Relaxed structures: La2Pt2Zn

In La2Pt2Zn, every Zn atom was replaced by Mg or Hg. Each began in the structure of La2Pt2Zn, and the atoms and the lattice relaxed within its symmetry.

La2Pt2Zn (Immm), relaxed in r2SCAN:
{"group": "Immm", "cell": {"a": 4.545, "b": 5.782, "c": 8.675}, "sites": [["La", "4i", 0, 0, 0.3052], ["Pt", "4g", 0, 0.2533, 0], ["Zn", "2b", 0, 0.5, 0.5]]}

La2Pt2Zn (Immm), relaxed in HSE06:
{"group": "Immm", "cell": {"a": 4.594, "b": 5.768, "c": 8.624}, "sites": [["La", "4i", 0, 0, 0.3053], ["Pt", "4g", 0, 0.2536, 0], ["Zn", "2b", 0, 0.5, 0.5]]}

La2Pt2Mg (Immm), relaxed in r2SCAN:
{"group": "Immm", "cell": {"a": 4.621, "b": 5.961, "c": 8.688}, "sites": [["La", "4i", 0, 0, 0.3017], ["Mg", "2b", 0, 0.5, 0.5], ["Pt", "4g", 0, 0.2599, 0]]}

La2Pt2Mg (Immm), relaxed in HSE06:
{"group": "Immm", "cell": {"a": 4.66, "b": 5.911, "c": 8.658}, "sites": [["La", "4i", 0, 0, 0.3024], ["Mg", "2b", 0, 0.5, 0.5], ["Pt", "4g", 0, 0.2583, 0]]}

La2Pt2Hg (Immm), relaxed in r2SCAN (doubtful: it relaxed to a cell whose proportions differ from the given one's by over 8%):
{"group": "Immm", "cell": {"a": 4.567, "b": 6.572, "c": 8.173}, "sites": [["Hg", "2b", 0, 0.5, 0.5], ["La", "4i", 0, 0, 0.2862], ["Pt", "4g", 0, 0.2933, 0]]}

La2Pt2Hg (Immm), relaxed in HSE06:
{"group": "Immm", "cell": {"a": 4.787, "b": 5.974, "c": 8.409}, "sites": [["Hg", "2b", 0, 0.5, 0.5], ["La", "4i", 0, 0, 0.3004], ["Pt", "4g", 0, 0.2708, 0]]}

La2Pt2Hg (Immm), held on the lattice of La2Pt2Zn, relaxed in PBEsol:
{"group": "Immm", "cell": {"a": 4.507, "b": 5.696, "c": 8.581}, "sites": [["Hg", "2b", 0, 0.5, 0.5], ["La", "4i", 0, 0, 0.3022], ["Pt", "4g", 0, 0.2681, 0]]}

La2Pt2Hg (Immm), held on the lattice of La2Pt2Zn, relaxed in r2SCAN:
{"group": "Immm", "cell": {"a": 4.547, "b": 5.78, "c": 8.674}, "sites": [["Hg", "2b", 0, 0.5, 0.5], ["La", "4i", 0, 0, 0.3014], ["Pt", "4g", 0, 0.2695, 0]]}

La2Pt2Hg (Immm), held on the lattice of La2Pt2Zn, relaxed in HSE06:
{"group": "Immm", "cell": {"a": 4.593, "b": 5.766, "c": 8.627}, "sites": [["Hg", "2b", 0, 0.5, 0.5], ["La", "4i", 0, 0, 0.303], ["Pt", "4g", 0, 0.2673, 0]]}
